Orthorhombic LaPt2GeAs from first principles

This crystal was derived from LaPt2GeSi (Pmm2; itself made from LaPt2Si2 by substitution) by replacing Si by As.

We optimised the atoms and lattice with plane-wave PBEsol in VASP, keeping the symmetry. For comparison we relaxed it with the machine-learned potential PET-MAD-S 1.6.

Computing times, on virtual CPUs of a shared server
Method | k-points | One run
PBEsol (VASP) | 8×8×4 | 2.9 min on 6 CPUs
MS2 (VASP) | 8×8×4 | 4.4 min on 6 CPUs
PET-MAD-S 1.6 | n/a | under 1 s on 1 CPU
One run is the wall time to compute the 10-atom cell from scratch, at fixed geometry with those k-points, plus any analysis of its bands, orbitals and charges, which differs between methods.

A machine-learned potential finds that this structure, once disturbed, distorts and gains at least 12 meV per atom. The density of states is a broadened average over interpolated bands, and can be 20% or more from the value at the Fermi level itself.

The crystal is orthorhombic (Pmm2). Its primitive cell in POSCAR format:
LaPt2GeAs
1.0
4.3778 0 0
0 4.3911 0
0 0 9.9729
As Ge La Pt
2 2 2 4
Direct
0.5 0.5 0.4997
0.5 0 0.1307
0 0 0.5012
0 0.5 0.8687
0 0.5 0.2492
0.5 0 0.7516
0 0 0.9985
0.5 0.5 0.0003
0 0.5 0.6222
0.5 0 0.378

Property | PBEsol | PET-MAD-S 1.6
Formation energy (eV/atom) | −0.974 | −1.026
Volume per atom (Å³) | 19.17 | 19.61
Density of states at E_F (states/eV per atom) | 0.52 | n/a

It has no band gap in PBEsol.

At 0 K, PET-MAD-S 1.6 finds it unstable, with imaginary vibration at the zone centre (down to 54i cm⁻¹).